Relaxed structures: Cd2SnZnO4

A uniaxial stress strained Cd2SnZnO4 along [001]. Positive strain is tensile. Indices refer to the conventional cell of the ordered crystal (Pmm2). The atoms and the rest of the lattice relaxed, so that the only stress is the imposed one.

Cd2SnZnO4 (Pmm2), -0.5% uniaxial strain along [001], relaxed in PBE+D3(BJ) (GPAW):
{"group": "Pmm2", "cell": {"a": 3.567, "b": 7.451, "c": 4.688}, "sites": [["Cd", "2h", 0.5, 0.2692, 0.6933], ["O", "1c", 0.5, 0, 0.8866], ["O", "1d", 0.5, 0.5, 0.4154], ["O", "2g", 0, 0.2787, 0.98], ["Sn", "1a", 0, 0, 0.1497], ["Zn", "1b", 0, 0.5, 0.2017]]}

Cd2SnZnO4 (Pmm2), -1% uniaxial strain along [001], relaxed in PBE+D3(BJ) (GPAW):
{"group": "Pmm2", "cell": {"a": 3.573, "b": 7.458, "c": 4.664}, "sites": [["Cd", "2h", 0.5, 0.2688, 0.6927], ["O", "1c", 0.5, 0, 0.8877], ["O", "1d", 0.5, 0.5, 0.4148], ["O", "2g", 0, 0.2783, 0.98], ["Sn", "1a", 0, 0, 0.151], ["Zn", "1b", 0, 0.5, 0.2012]]}

Cd2SnZnO4 (Pmm2), -1.5% uniaxial strain along [001], relaxed in PBE+D3(BJ) (GPAW):
{"group": "Pmm2", "cell": {"a": 3.579, "b": 7.467, "c": 4.641}, "sites": [["Cd", "2h", 0.5, 0.2685, 0.6922], ["O", "1c", 0.5, 0, 0.8884], ["O", "1d", 0.5, 0.5, 0.4142], ["O", "2g", 0, 0.278, 0.98], ["Sn", "1a", 0, 0, 0.1522], ["Zn", "1b", 0, 0.5, 0.2008]]}

Cd2SnZnO4 (Pmm2), -1.5% uniaxial strain along [001], other dimensions held, relaxed in PBE+D3(BJ) (GPAW):
{"group": "Pmm2", "cell": {"a": 3.561, "b": 7.442, "c": 4.641}, "sites": [["Cd", "2h", 0.5, 0.2677, 0.6905], ["O", "1c", 0.5, 0, 0.8893], ["O", "1d", 0.5, 0.5, 0.4145], ["O", "2g", 0, 0.2777, 0.9805], ["Sn", "1a", 0, 0, 0.1538], ["Zn", "1b", 0, 0.5, 0.2004]]}
